Computed properties of InGaAl2Sb2As2 (Pm)

InGaAl2Sb2As2 was modelled from InGaAl2Sb4 (Pm; itself made from GaSb by substitution) by replacing 50% of the Sb by As in an ordered pattern.

PBEsol: plane-wave DFT (VASP), gave the structure
HSE06@PBE: hybrid DFT (GPAW), at the PBEsol geometry
PET-OMat-S: machine-learned potential, relaxed for itself

Computing times, on virtual CPUs of a shared server
Method | k-points | One run
PBEsol (VASP) | 3×5×3 | not given
r2SCAN (GPAW) | 3×5×3 | 4.2 min on 2 CPUs
HSE06@PBE (GPAW) | 2×3×2 | 65 s on 2 CPUs
PET-OMat-S | n/a | under 1 s on 1 CPU
One run is the wall time to compute the 8-atom cell from scratch, at fixed geometry with those k-points, plus any analysis of its bands, orbitals and charges, which differs between methods.

The hardness isn't simulated, but is estimated as 0.151 times the shear modulus, by Teter's empirical rule. In tests on known covalent crystals, that was typically within 20% of the measured hardness, and at times 50% off. It leaves out the hardening of real samples by alloying, dopants and other defects.

The crystal is monoclinic (Pm). Its primitive cell in POSCAR format:
InGaAl2Sb2As2
1.0
7.3558 0 0.0028
0 4.2662 0
-2.4493 0 6.9199
Al Ga In As Sb
2 1 1 2 2
Direct
0.9888 0.5 0.5085
0.5078 0 0.4893
0.4941 0.5 0.009
0.0094 0 0.9912
0.1366 0.5 0.8661
0.6235 0.5 0.3756
0.1275 0 0.3886
0.6124 0 0.8716

Property | PBEsol | HSE06@PBE | PET-OMat-S
Band gap (eV) | 0.13 | 0.72 | n/a
Formation energy (eV/atom) | −0.172 | n/a | −0.218
Volume per atom (Å³) | 27.15 | n/a | 28.27
Bulk modulus (GPa) | 57 | n/a | 50
Vickers hardness estimate (GPa) | 4.5 | n/a | 4.4

The PBEsol gap is so narrow that the bands may be crossed or inverted.

At 0 K, PBEsol finds no imaginary vibration at the zone centre. Its PBEsol energy of mixing from InGaAl2Sb4 and InGaAl2As4 in the Pm structure is +30 meV/atom.